Relaxed structures: Tl2RuCl2Br4

Films of Tl2RuCl2Br4 with (110) faces were cut to different thicknesses. Each has the bulk's composition, and bare surfaces. Indices refer to the conventional cell of the ordered crystal (C2/m). The in-plane lattice was held at the bulk's, and all atoms relaxed.

The (110) surface of Tl2RuCl2Br4 (C2/m), 5.7 Å film, spin-polarized, relaxed in r2SCAN:
9
Lattice="7.0455 0.0263 0 -3.071 6.3962 0 0 0 16.0847" pbc="T T F"
Br 3.037 0.331 6.534
Br 5.184 3.171 6.683
Cl 1.801 3.516 6.694
Tl 6.603 0.063 7.039
Ru 3.248 2.328 8.042
Tl -0.108 4.593 9.045
Cl 4.695 1.14 9.39
Br 1.311 1.486 9.402
Br 3.458 4.325 9.55

The (110) surface of Tl2RuCl2Br4 (C2/m), 5.7 Å film, spin-polarized, relaxed in PBEsol:
9
Lattice="6.8567 0.0002 0 -3.0119 6.2775 0 0 0 16.0847" pbc="T T F"
Br 2.874 0.335 6.532
Br 5.087 3.035 6.714
Cl 1.758 3.542 6.713
Tl 6.384 0.019 7.086
Ru 3.152 2.269 8.042
Tl -0.08 4.519 8.999
Cl 4.546 0.996 9.371
Br 1.217 1.503 9.371
Br 3.431 4.203 9.553

The (110) surface of Tl2RuCl2Br4 (C2/m), 17.0 Å film, spin-polarized, relaxed in r2SCAN:
27
Lattice="7.0455 0.0263 0 -3.071 6.3962 0 0 0 27.3863" pbc="T T F"
Br 3.176 0.268 6.33
Br 5.337 3.101 6.53
Cl 1.937 3.462 6.533
Tl 3.638 6.367 6.823
Ru 3.382 2.249 7.832
Cl 4.815 1.043 9.198
Br 1.444 1.389 9.203
Tl -0.009 4.541 9.172
Br 3.592 4.219 9.398
Br -0.758 2.684 12.124
Tl 2.834 2.338 12.351
Br 1.392 5.507 12.366
Cl -1.991 5.86 12.386
Ru -0.55 4.63 13.693
Tl 6.182 0.552 15.035
Cl 0.891 3.4 15
Br 4.553 3.779 15.02
Br 2.729 0.179 15.262
Br 2.353 5.067 17.989
Br 0.526 1.474 18.184
Cl 4.201 1.847 18.188
Tl -1.092 4.718 18.214
Ru 5.634 0.64 19.554
Tl 2.307 2.919 20.563
Cl 4.008 5.824 20.853
Br 0.608 6.185 20.856
Br -1.205 2.596 21.056

The (110) surface of Tl2RuCl2Br4 (C2/m), 17.0 Å film, spin-polarized, relaxed in PBEsol:
27
Lattice="6.8567 0.0002 0 -3.0119 6.2775 0 0 0 27.3863" pbc="T T F"
Br 3.013 0.312 6.5
Br 5.224 3.037 6.724
Cl 1.874 3.521 6.73
Tl 3.472 6.242 7.023
Ru 3.288 2.235 8.014
Tl 0.02 4.491 9.224
Cl 4.695 0.954 9.33
Br 1.374 1.43 9.354
Br 3.545 4.14 9.569
Br -0.824 2.671 12.109
Tl 2.69 2.276 12.45
Br 1.351 5.384 12.38
Cl -1.986 5.851 12.449
Ru -0.552 4.538 13.693
Tl 6.074 0.523 14.937
Cl 0.882 3.225 14.937
Br 4.401 3.692 15.006
Br 2.731 0.127 15.277
Br 2.207 4.936 17.818
Br 0.534 1.368 18.032
Cl 4.069 1.845 18.057
Tl -1.125 4.585 18.162
Ru 5.476 0.564 19.372
Tl 2.28 2.834 20.363
Cl 3.878 5.555 20.657
Br 0.528 6.039 20.663
Br -1.105 2.486 20.887

The (110) surface of Tl2RuCl2Br4 (C2/m), 22.6 Å film, spin-polarized, relaxed in r2SCAN:
36
Lattice="7.0455 0.0263 0 -3.071 6.3962 0 0 0 33.037" pbc="T T F"
Br 3.252 0.246 6.238
Br 5.411 3.084 6.431
Cl 2.012 3.439 6.427
Tl 3.711 6.353 6.722
Ru 3.456 2.233 7.734
Cl 4.889 1.032 9.103
Br 1.517 1.375 9.103
Tl 0.062 4.525 9.069
Br 3.66 4.207 9.293
Br -0.694 2.686 12.012
Tl 2.901 2.328 12.251
Br 1.455 5.504 12.277
Cl -1.931 5.856 12.309
Ru -0.484 4.615 13.597
Cl 0.958 3.374 14.894
Br 4.624 3.747 14.924
Tl 6.245 0.522 14.984
Br 2.795 0.152 15.184
Br 2.423 5.039 17.853
Br 0.594 1.445 18.113
Cl 4.26 1.818 18.143
Tl -1.027 4.669 18.053
Ru 5.702 0.577 19.44
Cl 4.078 5.732 20.728
Tl 2.317 2.863 20.786
Br 0.692 6.084 20.76
Br -1.134 2.48 21.025
Br 1.558 0.984 23.744
Br 3.701 3.817 23.934
Cl 0.329 4.159 23.934
Tl 5.156 0.666 23.968
Ru 1.762 2.958 25.304
Tl -1.564 5.235 26.315
Cl 3.206 1.753 26.61
Br -0.193 2.107 26.606
Br 1.966 4.945 26.799

The (110) surface of Tl2RuCl2Br4 (C2/m), 22.6 Å film, spin-polarized, relaxed in PBEsol:
36
Lattice="6.8567 0.0002 0 -3.0119 6.2775 0 0 0 33.037" pbc="T T F"
Br 3.049 0.383 6.49
Br 5.26 3.106 6.721
Cl 1.909 3.59 6.728
Tl 6.517 0.031 7.018
Ru 3.323 2.302 8.009
Tl 0.054 4.556 9.223
Cl 4.727 1.018 9.325
Br 1.408 1.493 9.347
Br 3.58 4.206 9.565
Br -0.769 2.71 12.084
Tl 2.739 2.298 12.424
Br 1.4 5.424 12.383
Cl -1.939 5.88 12.455
Ru -0.501 4.558 13.685
Cl 0.935 3.239 14.92
Tl 6.117 0.531 14.978
Br 4.458 3.685 14.993
Br 2.772 0.135 15.287
Br 2.287 4.932 17.75
Br 0.601 1.382 18.044
Cl 4.124 1.828 18.117
Tl -1.058 4.536 18.059
Ru 5.56 0.509 19.352
Tl 2.321 2.769 20.613
Cl 3.987 5.465 20.582
Br 0.648 5.92 20.654
Br -1.028 2.357 20.953
Br 1.48 0.861 23.472
Br 3.651 3.574 23.691
Cl 0.333 4.05 23.712
Tl 5.006 0.511 23.814
Ru 1.736 2.765 25.028
Tl -1.458 5.036 26.019
Cl 3.151 1.477 26.309
Br -0.2 1.961 26.316
Br 2.01 4.684 26.547
